Relaxed structures: As2Te5

In As2Te5, every As atom was replaced by P, Sb or Bi. Each began in the structure of As2Te5, and the atoms and the lattice relaxed within its symmetry.

As2Te5 (Fdd2), relaxed in optPBE-vdW (VASP) (doubtful: it relaxed to a cell whose proportions differ from the given one's by over 8%):
{"group": "Fdd2", "cell": {"a": 12.571, "b": 26.199, "c": 6.952}, "sites": [["As", "16b", 0.0594, 0.0685, 0.9963], ["Te", "8a", 0, 0, 0.2598], ["Te", "16b", 0.0191, 0.347, 0.6594], ["Te", "16b", 0.097, 0.4498, 0.2305]]}

As2Te5 (Fdd2), relaxed in HSE06 (our DFT code) (doubtful: it relaxed to a cell whose proportions differ from the given one's by over 8%):
{"group": "Fdd2", "cell": {"a": 13.037, "b": 26.124, "c": 7.427}, "sites": [["As", "16b", 0.0644, 0.0643, 0.9988], ["Te", "8a", 0, 0, 0.2436], ["Te", "16b", 0.0052, 0.1496, 0.1462], ["Te", "16b", 0.0795, 0.4467, 0.2494]]}

As2Te5 (Fdd2), relaxed in LDA (CP2K):
{"group": "Fdd2", "cell": {"a": 11.551, "b": 25.49, "c": 6.82}, "sites": [["As", "16b", 0.0653, 0.0692, 0.0034], ["Te", "8a", 0, 0, 0.2656], ["Te", "16b", 0.0377, 0.3465, 0.6493], ["Te", "16b", 0.0965, 0.4525, 0.2307]]}

P2Te5 (Fdd2), relaxed in optPBE-vdW (VASP) (doubtful: it relaxed to a cell whose proportions differ from the given one's by over 8%):
{"group": "Fdd2", "cell": {"a": 12.788, "b": 25.558, "c": 6.907}, "sites": [["P", "16b", 0.0526, 0.0677, 0.9956], ["Te", "8a", 0, 0, 0.2512], ["Te", "16b", 0.0121, 0.3493, 0.6603], ["Te", "16b", 0.0908, 0.448, 0.2347]]}

P2Te5 (Fdd2), relaxed in r2SCAN (our DFT code) (doubtful: it relaxed to a cell whose proportions differ from the given one's by over 8%):
{"group": "Fdd2", "cell": {"a": 13.215, "b": 25.586, "c": 7.168}, "sites": [["P", "16b", 0.0554, 0.0649, 0.9971], ["Te", "8a", 0, 0, 0.2417], ["Te", "16b", 0.0058, 0.1482, 0.153], ["Te", "16b", 0.0795, 0.4451, 0.2452]]}

P2Te5 (Fdd2), relaxed in LDA (CP2K):
{"group": "Fdd2", "cell": {"a": 11.581, "b": 24.984, "c": 6.791}, "sites": [["P", "16b", 0.0576, 0.069, 0.0047], ["Te", "8a", 0, 0, 0.2595], ["Te", "16b", 0.0351, 0.3479, 0.6473], ["Te", "16b", 0.0906, 0.4511, 0.2343]]}

Sb2Te5 (Fdd2), relaxed in optPBE-vdW (VASP) (doubtful: it relaxed to a cell whose proportions differ from the given one's by over 8%):
{"group": "Fdd2", "cell": {"a": 12.575, "b": 27.385, "c": 6.773}, "sites": [["Sb", "16b", 0.0663, 0.0695, 0.9902], ["Te", "8a", 0, 0, 0.2768], ["Te", "16b", 0.0297, 0.3453, 0.6686], ["Te", "16b", 0.1134, 0.452, 0.219]]}

Sb2Te5 (Fdd2), relaxed in r2SCAN (our DFT code):
{"group": "Fdd2", "cell": {"a": 12.401, "b": 27.237, "c": 7.478}, "sites": [["Sb", "16b", 0.0742, 0.0663, 0.0039], ["Te", "8a", 0, 0, 0.2628], ["Te", "16b", 0.0168, 0.3459, 0.6398], ["Te", "16b", 0.0924, 0.4508, 0.241]]}

Sb2Te5 (Fdd2), relaxed in HSE06 (our DFT code):
{"group": "Fdd2", "cell": {"a": 12.463, "b": 27.099, "c": 7.66}, "sites": [["Sb", "16b", 0.0744, 0.0656, 0.0052], ["Te", "8a", 0, 0, 0.2587], ["Te", "16b", 0.0136, 0.3461, 0.6333], ["Te", "16b", 0.0884, 0.4506, 0.2483]]}

Bi2Te5 (Fdd2), relaxed in PBEsol (our DFT code):
{"group": "Fdd2", "cell": {"a": 13.324, "b": 28.436, "c": 5.285}, "sites": [["Bi", "16b", 0.0426, 0.0736, 0.9651], ["Te", "8a", 0, 0, 0.3496], ["Te", "16b", 0.0616, 0.3476, 0.6935], ["Te", "16b", 0.0958, 0.2056, 0.9328]]}

Bi2Te5 (Fdd2), relaxed in LDA (CP2K):
{"group": "Fdd2", "cell": {"a": 13.241, "b": 28.486, "c": 5.293}, "sites": [["Bi", "16b", 0.0408, 0.0735, 0.9656], ["Te", "8a", 0, 0, 0.3456], ["Te", "16b", 0.0619, 0.3478, 0.6947], ["Te", "16b", 0.095, 0.2063, 0.9331]]}

Sb2Te5 (Fdd2), held on the lattice of As2Te5, relaxed in PBEsol (our DFT code):
{"group": "Fdd2", "cell": {"a": 11.635, "b": 25.543, "c": 6.992}, "sites": [["Sb", "16b", 0.08, 0.0682, 0.9919], ["Te", "8a", 0, 0, 0.2719], ["Te", "16b", 0.0413, 0.3442, 0.6553], ["Te", "16b", 0.1099, 0.4577, 0.233]]}

Sb2Te5 (Fdd2), held on the lattice of As2Te5, relaxed in optPBE-vdW (VASP) (doubtful: it relaxed to a cell whose proportions differ from the given one's by over 8%):
{"group": "Fdd2", "cell": {"a": 12.58, "b": 26.198, "c": 6.95}, "sites": [["Sb", "16b", 0.0704, 0.0693, 0.9879], ["Te", "8a", 0, 0, 0.2722], ["Te", "16b", 0.0283, 0.3431, 0.6674], ["Te", "16b", 0.1095, 0.4543, 0.2248]]}

Sb2Te5 (Fdd2), held on the lattice of As2Te5, relaxed in r2SCAN (our DFT code) (doubtful: it relaxed to a cell whose proportions differ from the given one's by over 8%):
{"group": "Fdd2", "cell": {"a": 12.88, "b": 26.151, "c": 7.258}, "sites": [["Sb", "16b", 0.0699, 0.0672, 0.9957], ["Te", "8a", 0, 0, 0.2666], ["Te", "16b", 0.0141, 0.343, 0.6516], ["Te", "16b", 0.0961, 0.4521, 0.2355]]}

Sb2Te5 (Fdd2), held on the lattice of As2Te5, relaxed in HSE06 (our DFT code) (doubtful: it relaxed to a cell whose proportions differ from the given one's by over 8%):
{"group": "Fdd2", "cell": {"a": 13.025, "b": 26.124, "c": 7.441}, "sites": [["Sb", "16b", 0.0704, 0.0662, 0.999], ["Te", "8a", 0, 0, 0.264], ["Te", "16b", 0.0087, 0.343, 0.643], ["Te", "16b", 0.0898, 0.4513, 0.2422]]}

Sb2Te5 (Fdd2), held on the lattice of As2Te5, relaxed in LDA (CP2K):
{"group": "Fdd2", "cell": {"a": 11.549, "b": 25.496, "c": 6.826}, "sites": [["Sb", "16b", 0.0779, 0.0689, 0.9842], ["Te", "8a", 0, 0, 0.2709], ["Te", "16b", 0.0452, 0.345, 0.6674], ["Te", "16b", 0.1172, 0.4588, 0.229]]}
